Relaxed structures: HfIr3

Biaxial strain was applied to HfIr3 in the (001) plane. Positive strain is tensile. The atoms and the rest of the lattice relaxed, so that the only stress is the imposed one.

HfIr3 (Pm-3m), -1.2% biaxial strain in the (001) plane, relaxed in PBEsol (our DFT code):
{"group": "P4/mmm", "cell": {"a": 3.876, "c": 3.974}, "sites": [["Hf", "1a", 0, 0, 0], ["Ir", "1c", 0.5, 0.5, 0], ["Ir", "2e", 0, 0.5, 0.5]]}

HfIr3 (Pm-3m), -1.2% biaxial strain in the (001) plane, relaxed in r2SCAN (our DFT code):
{"group": "P4/mmm", "cell": {"a": 3.895, "c": 3.99}, "sites": [["Hf", "1a", 0, 0, 0], ["Ir", "1c", 0.5, 0.5, 0], ["Ir", "2e", 0, 0.5, 0.5]]}

HfIr3 (Pm-3m), +1.2% biaxial strain in the (001) plane, relaxed in PBEsol (our DFT code):
{"group": "P4/mmm", "cell": {"a": 3.971, "c": 3.875}, "sites": [["Hf", "1a", 0, 0, 0], ["Ir", "1c", 0.5, 0.5, 0], ["Ir", "2e", 0, 0.5, 0.5]]}

HfIr3 (Pm-3m), +1.2% biaxial strain in the (001) plane, relaxed in r2SCAN (our DFT code):
{"group": "P4/mmm", "cell": {"a": 3.989, "c": 3.896}, "sites": [["Hf", "1a", 0, 0, 0], ["Ir", "1c", 0.5, 0.5, 0], ["Ir", "2e", 0, 0.5, 0.5]]}

HfIr3 (Pm-3m), +2.4% biaxial strain in the (001) plane, relaxed in PBEsol (our DFT code):
{"group": "P4/mmm", "cell": {"a": 4.018, "c": 3.831}, "sites": [["Hf", "1a", 0, 0, 0], ["Ir", "1c", 0.5, 0.5, 0], ["Ir", "2e", 0, 0.5, 0.5]]}

HfIr3 (Pm-3m), +2.4% biaxial strain in the (001) plane, relaxed in LDA (VASP):
{"group": "P4/mmm", "cell": {"a": 3.999, "c": 3.812}, "sites": [["Hf", "1a", 0, 0, 0], ["Ir", "1c", 0.5, 0.5, 0], ["Ir", "2e", 0, 0.5, 0.5]]}

HfIr3 (Pm-3m), +2.4% biaxial strain in the (001) plane, relaxed in r2SCAN (our DFT code):
{"group": "P4/mmm", "cell": {"a": 4.037, "c": 3.852}, "sites": [["Hf", "1a", 0, 0, 0], ["Ir", "1c", 0.5, 0.5, 0], ["Ir", "2e", 0, 0.5, 0.5]]}

HfIr3 (Pm-3m), +2.4% biaxial strain in the (001) plane, other dimensions held, relaxed in PBEsol (our DFT code):
{"group": "P4/mmm", "cell": {"a": 4.018, "c": 3.923}, "sites": [["Hf", "1a", 0, 0, 0], ["Ir", "1c", 0.5, 0.5, 0], ["Ir", "2e", 0, 0.5, 0.5]]}

HfIr3 (Pm-3m), +2.4% biaxial strain in the (001) plane, other dimensions held, relaxed in r2SCAN (our DFT code):
{"group": "P4/mmm", "cell": {"a": 4.037, "c": 3.942}, "sites": [["Hf", "1a", 0, 0, 0], ["Ir", "1c", 0.5, 0.5, 0], ["Ir", "2e", 0, 0.5, 0.5]]}
